Relaxed structures: Li2HfO3

Films of Li2HfO3 with (100) faces were cut to different thicknesses. Each has the bulk's composition, and bare surfaces. Indices refer to the conventional cell of the ordered crystal (C2/m). The in-plane lattice was held at the bulk's, and all atoms relaxed.

The (100) surface of Li2HfO3 (C2/m), 4.7 Å film, relaxed in LDA (Quantum ESPRESSO):
6
Lattice="3.1587 0 0 0 4.1311 0 0 0 15.9093" pbc="T T F"
Li 1.612 0 6.602
O 1.612 2.066 6.623
O 0.032 0 7.955
Hf 0.032 2.066 7.955
Li 1.612 0 9.307
O 1.612 2.066 9.287

The (100) surface of Li2HfO3 (C2/m), 9.3 Å film, relaxed in LDA (Quantum ESPRESSO):
12
Lattice="3.1587 0 0 0 4.1311 0 0 0 20.5796" pbc="T T F"
Li 1.606 0 6.617
O 1.606 2.066 6.608
O 0.026 0 7.899
Hf 0.027 2.066 7.914
O 1.606 2.066 9.274
Li 1.611 0 9.434
Li 1.645 2.066 11.146
O 1.65 0 11.306
Hf 0.07 0 12.666
O 0.07 2.066 12.68
O 1.649 0 13.971
Li 1.649 2.066 13.962

The (100) surface of Li2HfO3 (C2/m), 14.0 Å film, relaxed in LDA (Quantum ESPRESSO):
18
Lattice="3.1587 0 0 0 4.1311 0 0 0 25.2499" pbc="T T F"
Li 1.608 0 6.614
O 1.608 2.066 6.608
O 0.029 0 7.9
Hf 0.029 2.066 7.914
O 1.608 2.066 9.273
Li 1.612 0 9.421
Li 1.64 2.066 11.158
O 1.644 0 11.292
Hf 0.064 0 12.625
O 0.064 2.066 12.625
O 1.643 0 13.958
Li 1.647 2.066 14.092
Li 1.676 0 15.829
O 1.68 2.066 15.977
O 0.1 0 17.35
Hf 0.1 2.066 17.335
Li 1.679 0 18.635
O 1.679 2.066 18.642

The (100) surface of Li2HfO3 (C2/m), 18.7 Å film, relaxed in LDA (Quantum ESPRESSO):
24
Lattice="3.1587 0 0 0 4.1311 0 0 0 29.9201" pbc="T T F"
Li 1.608 0 6.61
O 1.608 2.066 6.603
O 0.028 0 7.895
Hf 0.029 2.066 7.91
O 1.608 2.066 9.269
Li 1.612 0 9.418
Li 1.642 2.066 11.153
O 1.646 0 11.29
Hf 0.066 0 12.624
O 0.066 2.066 12.624
O 1.645 0 13.956
Li 1.648 2.066 14.079
Li 1.671 0 15.841
O 1.675 2.066 15.964
O 0.095 0 17.296
Hf 0.095 2.066 17.296
O 1.674 2.066 18.63
Li 1.678 0 18.767
Li 1.708 2.066 20.502
O 1.712 0 20.651
Hf 0.132 0 22.01
O 0.133 2.066 22.025
O 1.712 0 23.317
Li 1.712 2.066 23.31
